Relaxed structures: Cu2ZnGeTe4

In Cu2ZnGeTe4, a fraction x of the Te atoms was replaced by Se. Every composition used one cell of 8 atoms with 4 of these sites, and the atoms and the lattice relaxed.

Cu2ZnGeTe4 (I-4), relaxed in TPSSh (VASP):
{"group": "I-4", "cell": {"a": 6.02, "c": 11.972}, "sites": [["Cu", "2a", 0, 0, 0], ["Cu", "2d", 0, 0.5, 0.75], ["Ge", "2c", 0, 0.5, 0.25], ["Te", "8g", 0.2409, 0.2477, 0.8759], ["Zn", "2b", 0, 0, 0.5]]}

Cu2ZnGeTe3Se (P1), relaxed in PBEsol (our DFT code):
8
Lattice="-2.9244 2.9546 5.8412 2.9602 -2.9298 5.8468 2.9133 2.9188 -5.8287" pbc="T T T"
Te 1.367 1.47 -1.435
Zn 2.849 3.007 0.068
Cu 0.063 5.783 0.083
Te 4.425 1.411 1.436
Cu 2.881 -0.063 2.856
Ge 0.067 3.015 2.895
Te 1.566 1.466 4.402
Se -1.45 1.546 7.301

Cu2ZnGeTe3Se (P1), relaxed in HSE06 (our DFT code):
8
Lattice="-2.9572 3.0009 5.8832 3.008 -2.971 5.8936 2.9451 2.9589 -5.8681" pbc="T T T"
Te 1.431 1.468 -1.465
Zn 2.887 3.05 0.071
Cu 0.065 5.868 0.085
Se 1.451 4.471 1.513
Cu 2.927 -0.057 2.889
Ge 0.065 3.053 2.917
Te 1.548 1.523 4.419
Te 1.572 -1.475 7.332

Cu2ZnGeTe2Se2 (P1), relaxed in PBEsol (our DFT code):
8
Lattice="-2.8533 2.8792 5.7207 2.9155 -2.8887 5.757 2.853 2.8885 -5.7255" pbc="T T T"
Se 1.368 1.447 -1.432
Zn 2.729 2.881 0.014
Te 4.345 1.375 1.417
Cu 2.898 -0.126 2.885
Ge 0.006 3.005 2.867
Te 1.525 1.452 4.343
Cu -2.689 2.867 5.72
Se -1.405 1.5 7.176

Cu2ZnGeTe2Se2 (P1), relaxed in BEEF-vdW (VASP):
8
Lattice="-2.933 2.9592 5.8679 3.0027 -2.9758 5.9114 2.9329 2.9756 -5.8763" pbc="T T T"
Se 1.434 1.479 -1.478
Zn 2.819 2.966 0.014
Te 4.479 1.433 1.463
Ge 0.007 3.083 2.941
Cu 2.982 -0.124 2.962
Te 1.553 1.505 4.451
Cu -2.772 2.95 5.867
Se -1.46 1.512 7.372

Cu2ZnGeTe2Se2 (P1), relaxed in HSE06 (our DFT code):
8
Lattice="-2.8828 2.9153 5.7541 2.9663 -2.9362 5.8066 2.8827 2.9361 -5.7646" pbc="T T T"
Se 1.442 1.444 -1.469
Zn 2.77 2.921 0.016
Se 1.434 4.397 1.484
Cu 2.941 -0.122 2.911
Ge 0.013 3.034 2.885
Te 1.508 1.501 4.364
Cu -2.716 2.904 5.753
Te 1.549 -1.493 7.213

Cu2ZnGeTe2Se2 (P1), relaxed in TPSSh (VASP):
8
Lattice="-2.8702 2.902 5.7457 2.9465 -2.9196 5.793 2.8699 2.9194 -5.7545" pbc="T T T"
Se 1.414 1.445 -1.46
Zn 2.753 2.905 0.016
Te 4.398 1.417 1.436
Cu 2.924 -0.114 2.903
Ge 0.012 3.021 2.881
Te 1.514 1.482 4.363
Cu -2.707 2.888 5.744
Se -1.432 1.474 7.23

Cu2ZnGeTeSe3 (P1), relaxed in HSE06 (our DFT code):
8
Lattice="-2.8952 2.9127 5.6905 2.8627 -2.858 5.6468 2.8811 2.8439 -5.6631" pbc="T T T"
Te 1.406 1.396 -1.4
Se 1.379 4.296 1.438
Cu 2.811 0.065 2.757
Ge 0.041 2.844 2.817
Se 1.441 1.482 4.208
Zn 0.057 0.103 5.717
Cu 2.763 2.821 5.746
Se 1.481 -1.386 7.083

Cu2ZnGeSe4 (I-4), relaxed in BEEF-vdW (VASP):
{"group": "I-4", "cell": {"a": 5.722, "c": 11.345}, "sites": [["Cu", "2a", 0, 0, 0], ["Cu", "2d", 0, 0.5, 0.75], ["Ge", "2c", 0, 0.5, 0.25], ["Se", "8g", 0.2451, 0.7536, 0.1255], ["Zn", "2b", 0, 0, 0.5]]}

Cu2ZnGeSe4 (I-4), relaxed in TPSSh (VASP):
{"group": "I-4", "cell": {"a": 5.617, "c": 11.115}, "sites": [["Cu", "2a", 0, 0, 0], ["Cu", "2d", 0, 0.5, 0.75], ["Ge", "2c", 0, 0.5, 0.25], ["Se", "8g", 0.2438, 0.7515, 0.1261], ["Zn", "2b", 0, 0, 0.5]]}
